Relaxed structures: Sc6TeSe

Biaxial strain was applied to Sc6TeSe in the (001) plane. Positive strain is tensile. Indices refer to the conventional cell of the ordered crystal (Amm2). The atoms and the rest of the lattice relaxed, so that the only stress is the imposed one.

Sc6TeSe (Amm2), +1% biaxial strain in the (001) plane, relaxed in r2SCAN:
{"group": "Amm2", "cell": {"a": 8.839, "b": 3.722, "c": 11.089}, "sites": [["Sc", "2a", 0, 0, 0.9355], ["Sc", "2b", 0.5, 0, 0.055], ["Sc", "4c", 0.2003, 0, 0.6387], ["Sc", "4c", 0.2815, 0, 0.3659], ["Se", "2a", 0, 0, 0.2368], ["Te", "2b", 0.5, 0, 0.7634]]}

Sc6TeSe (Amm2), +1% biaxial strain in the (001) plane, relaxed in PBEsol:
{"group": "Amm2", "cell": {"a": 8.754, "b": 3.665, "c": 10.938}, "sites": [["Sc", "2a", 0, 0, 0.9367], ["Sc", "2b", 0.5, 0, 0.0535], ["Sc", "4c", 0.2007, 0, 0.638], ["Sc", "4c", 0.2806, 0, 0.3665], ["Se", "2a", 0, 0, 0.2376], ["Te", "2b", 0.5, 0, 0.7632]]}

Sc6TeSe (Amm2), +1% biaxial strain in the (001) plane, relaxed in HSE06:
{"group": "Amm2", "cell": {"a": 8.825, "b": 3.708, "c": 11.14}, "sites": [["Sc", "2a", 0, 0, 0.9341], ["Sc", "2b", 0.5, 0, 0.0563], ["Sc", "4c", 0.1998, 0, 0.6395], ["Sc", "4c", 0.2822, 0, 0.3655], ["Se", "2a", 0, 0, 0.2368], ["Te", "2b", 0.5, 0, 0.7628]]}

Sc6TeSe (Amm2), +2% biaxial strain in the (001) plane, relaxed in r2SCAN:
{"group": "Amm2", "cell": {"a": 8.926, "b": 3.759, "c": 11.02}, "sites": [["Sc", "2a", 0, 0, 0.9352], ["Sc", "2b", 0.5, 0, 0.0556], ["Sc", "4c", 0.2005, 0, 0.6392], ["Sc", "4c", 0.2812, 0, 0.3655], ["Se", "2a", 0, 0, 0.2353], ["Te", "2b", 0.5, 0, 0.7646]]}

Sc6TeSe (Amm2), +2% biaxial strain in the (001) plane, relaxed in PBEsol:
{"group": "Amm2", "cell": {"a": 8.84, "b": 3.701, "c": 10.865}, "sites": [["Sc", "2a", 0, 0, 0.9365], ["Sc", "2b", 0.5, 0, 0.0541], ["Sc", "4c", 0.2008, 0, 0.6384], ["Sc", "4c", 0.2803, 0, 0.3661], ["Se", "2a", 0, 0, 0.2362], ["Te", "2b", 0.5, 0, 0.7643]]}

Sc6TeSe (Amm2), +2% biaxial strain in the (001) plane, relaxed in HSE06:
{"group": "Amm2", "cell": {"a": 8.912, "b": 3.744, "c": 11.073}, "sites": [["Sc", "2a", 0, 0, 0.9336], ["Sc", "2b", 0.5, 0, 0.057], ["Sc", "4c", 0.2, 0, 0.64], ["Sc", "4c", 0.2817, 0, 0.3651], ["Se", "2a", 0, 0, 0.2349], ["Te", "2b", 0.5, 0, 0.7642]]}

Sc6TeSe (Amm2), +3% biaxial strain in the (001) plane, relaxed in r2SCAN:
{"group": "Amm2", "cell": {"a": 9.014, "b": 3.795, "c": 10.954}, "sites": [["Sc", "2a", 0, 0, 0.9348], ["Sc", "2b", 0.5, 0, 0.0564], ["Sc", "4c", 0.2006, 0, 0.6396], ["Sc", "4c", 0.281, 0, 0.365], ["Se", "2a", 0, 0, 0.2338], ["Te", "2b", 0.5, 0, 0.7657]]}

Sc6TeSe (Amm2), +3% biaxial strain in the (001) plane, relaxed in PBEsol:
{"group": "Amm2", "cell": {"a": 8.927, "b": 3.737, "c": 10.796}, "sites": [["Sc", "2a", 0, 0, 0.9361], ["Sc", "2b", 0.5, 0, 0.0548], ["Sc", "4c", 0.2009, 0, 0.6388], ["Sc", "4c", 0.2802, 0, 0.3656], ["Se", "2a", 0, 0, 0.2348], ["Te", "2b", 0.5, 0, 0.7653]]}

Sc6TeSe (Amm2), +3% biaxial strain in the (001) plane, relaxed in HSE06:
{"group": "Amm2", "cell": {"a": 9.0, "b": 3.781, "c": 11.008}, "sites": [["Sc", "2a", 0, 0, 0.9331], ["Sc", "2b", 0.5, 0, 0.0578], ["Sc", "4c", 0.2001, 0, 0.6406], ["Sc", "4c", 0.2812, 0, 0.3647], ["Se", "2a", 0, 0, 0.2328], ["Te", "2b", 0.5, 0, 0.7656]]}

Sc6TeSe (Amm2), +3% biaxial strain in the (001) plane, other dimensions held, relaxed in r2SCAN:
{"group": "Amm2", "cell": {"a": 9.014, "b": 3.795, "c": 11.161}, "sites": [["Sc", "2a", 0, 0, 0.9337], ["Sc", "2b", 0.5, 0, 0.0567], ["Sc", "4c", 0.2001, 0, 0.6396], ["Sc", "4c", 0.2817, 0, 0.3651], ["Se", "2a", 0, 0, 0.2355], ["Te", "2b", 0.5, 0, 0.7646]]}

Sc6TeSe (Amm2), +3% biaxial strain in the (001) plane, other dimensions held, relaxed in PBEsol:
{"group": "Amm2", "cell": {"a": 8.927, "b": 3.737, "c": 11.015}, "sites": [["Sc", "2a", 0, 0, 0.935], ["Sc", "2b", 0.5, 0, 0.0551], ["Sc", "4c", 0.2003, 0, 0.6389], ["Sc", "4c", 0.2809, 0, 0.3657], ["Se", "2a", 0, 0, 0.2367], ["Te", "2b", 0.5, 0, 0.7641]]}

Sc6TeSe (Amm2), +3% biaxial strain in the (001) plane, other dimensions held, relaxed in HSE06:
{"group": "Amm2", "cell": {"a": 9.0, "b": 3.781, "c": 11.209}, "sites": [["Sc", "2a", 0, 0, 0.9319], ["Sc", "2b", 0.5, 0, 0.0583], ["Sc", "4c", 0.1997, 0, 0.6406], ["Sc", "4c", 0.282, 0, 0.3648], ["Se", "2a", 0, 0, 0.2347], ["Te", "2b", 0.5, 0, 0.7644]]}
